Relaxed structures: Pd6ZnIn5

Films of Pd6ZnIn5 with (010) faces were cut to different thicknesses. Each has the bulk's composition, and bare surfaces. Indices refer to the conventional cell of the ordered crystal (C2/m). On the cubic axes of the simpler crystal in which Zn and In aren't told apart, (010) is of the type {110}. The in-plane lattice was held at the bulk's, and all atoms relaxed.

The (010) surface of Pd6ZnIn5 (C2/m), 6.8 Å film, relaxed in r2SCAN:
12
Lattice="6.4525 0.0035 0 -0.0101 4.5713 0 0 0 17.6074" pbc="T T F"
In -0.005 2.286 6.418
In 3.221 2.287 6.402
Pd 4.766 0.003 6.73
Pd 1.676 4.571 6.73
In 0 0 8.804
Zn 3.226 0.002 8.804
Pd 1.676 2.287 8.804
Pd 4.767 2.288 8.804
Pd 4.766 0.003 10.878
Pd 1.676 4.571 10.878
In -0.005 2.286 11.19
In 3.221 2.287 11.205

The (010) surface of Pd6ZnIn5 (C2/m), 6.8 Å film, relaxed in PBEsol:
12
Lattice="6.4175 0.0042 0 -0.0096 4.5418 0 0 0 17.6074" pbc="T T F"
In -0.005 2.271 6.434
In 3.204 2.273 6.411
Pd 4.741 0.004 6.741
Pd 1.667 4.542 6.741
In 0 0 8.804
Zn 3.209 0.002 8.804
Pd 1.672 2.272 8.804
Pd 4.735 2.274 8.804
Pd 4.741 0.004 10.867
Pd 1.667 4.542 10.867
In -0.005 2.271 11.173
In 3.204 2.273 11.196

The (010) surface of Pd6ZnIn5 (C2/m), 13.7 Å film, relaxed in r2SCAN:
24
Lattice="6.4525 0.0035 0 -0.0101 4.5713 0 0 0 24.4406" pbc="T T F"
In -0.005 2.286 6.38
In 3.221 2.287 6.358
Pd 4.758 0.004 6.691
Pd 1.684 4.571 6.691
In 0 0 8.765
Zn 3.226 0.002 8.787
Pd 1.68 2.287 8.804
Pd 4.762 2.288 8.804
Pd 4.792 0.003 10.963
Pd 1.651 4.572 10.963
In -0.005 2.286 11.075
In 3.221 2.287 11.108
In 0 0 13.332
In 3.226 0.002 13.365
Pd 1.561 2.287 13.477
Pd 4.882 2.288 13.477
Pd 1.541 0.001 15.637
Pd 4.912 0.003 15.637
Zn -0.005 2.286 15.654
In 3.221 2.287 15.675
Pd 1.527 2.287 17.749
Pd 4.915 2.287 17.749
In 0 0 18.082
In 3.226 0.002 18.061

The (010) surface of Pd6ZnIn5 (C2/m), 13.7 Å film, relaxed in PBEsol:
24
Lattice="6.4175 0.0042 0 -0.0096 4.5418 0 0 0 24.4406" pbc="T T F"
In -0.005 2.271 6.421
In 3.204 2.273 6.387
Pd 4.732 0.004 6.727
Pd 1.676 4.542 6.727
In 0 0 8.79
Zn 3.209 0.002 8.814
Pd 1.677 2.272 8.82
Pd 4.731 2.274 8.82
Pd 4.766 0.004 10.971
Pd 1.642 4.542 10.971
In -0.005 2.271 11.08
In 3.204 2.273 11.119
In 0 0 13.322
In 3.209 0.002 13.361
Pd 1.552 2.272 13.469
Pd 4.856 2.274 13.469
Pd 1.527 0.001 15.62
Pd 4.89 0.003 15.62
Zn -0.005 2.271 15.627
In 3.204 2.273 15.651
Pd 1.518 2.273 17.714
Pd 4.89 2.273 17.714
In 3.209 0.002 18.019
In 0 0 18.054

The (010) surface of Pd6ZnIn5 (C2/m), 20.5 Å film, relaxed in r2SCAN:
36
Lattice="6.4525 0.0035 0 -0.0101 4.5713 0 0 0 31.2738" pbc="T T F"
In 3.221 2.287 6.345
In -0.005 2.286 6.371
Pd 4.76 0.003 6.676
Pd 1.682 4.571 6.676
In 0 0 8.748
Zn 3.226 0.002 8.772
Pd 1.684 2.287 8.79
Pd 4.758 2.288 8.79
Pd 1.653 0.001 10.947
Pd 4.8 0.003 10.947
In -0.005 2.286 11.06
In 3.221 2.287 11.089
In 0 0 13.332
In 3.226 0.002 13.339
Pd 1.563 2.287 13.437
Pd 4.879 2.288 13.437
Pd 4.899 0.004 15.637
Zn -0.005 2.286 15.637
In 3.221 2.287 15.637
Pd 1.544 4.571 15.637
Pd 1.563 2.287 17.837
Pd 4.879 2.288 17.837
In 0 0 17.942
In 3.226 0.002 17.935
In -0.005 2.286 20.214
In 3.221 2.287 20.185
Pd 1.653 0.001 20.327
Pd 4.8 0.003 20.327
In 0 0 22.526
Zn 3.226 0.002 22.501
Pd 1.684 2.287 22.484
Pd 4.758 2.288 22.484
Pd 4.76 0.003 24.598
Pd 1.682 4.571 24.598
In -0.005 2.286 24.903
In 3.221 2.287 24.929

The (010) surface of Pd6ZnIn5 (C2/m), 20.5 Å film, relaxed in PBEsol:
36
Lattice="6.4175 0.0042 0 -0.0096 4.5418 0 0 0 31.2738" pbc="T T F"
In -0.005 2.271 6.434
In 3.204 2.273 6.4
Pd 4.733 0.004 6.734
Pd 1.675 4.542 6.734
In 0 0 8.795
Zn 3.209 0.002 8.822
Pd 1.68 2.272 8.832
Pd 4.728 2.274 8.832
Pd 1.645 0.001 10.976
Pd 4.772 0.003 10.976
In -0.005 2.271 11.088
In 3.204 2.273 11.126
In 0 0 13.339
In 3.209 0.002 13.356
Pd 1.553 2.272 13.454
Pd 4.855 2.274 13.454
Pd 4.878 0.004 15.637
Zn -0.005 2.271 15.637
In 3.204 2.273 15.637
Pd 1.53 4.542 15.637
Pd 1.553 2.272 17.82
Pd 4.855 2.274 17.82
In 0 0 17.934
In 3.209 0.002 17.918
In 3.204 2.273 20.148
In -0.005 2.271 20.185
Pd 1.645 0.001 20.298
Pd 4.772 0.003 20.298
Pd 1.68 2.272 22.442
Pd 4.728 2.274 22.442
In 0 0 22.479
Zn 3.209 0.002 22.452
Pd 4.733 0.004 24.539
Pd 1.675 4.542 24.539
In -0.005 2.271 24.839
In 3.204 2.273 24.874
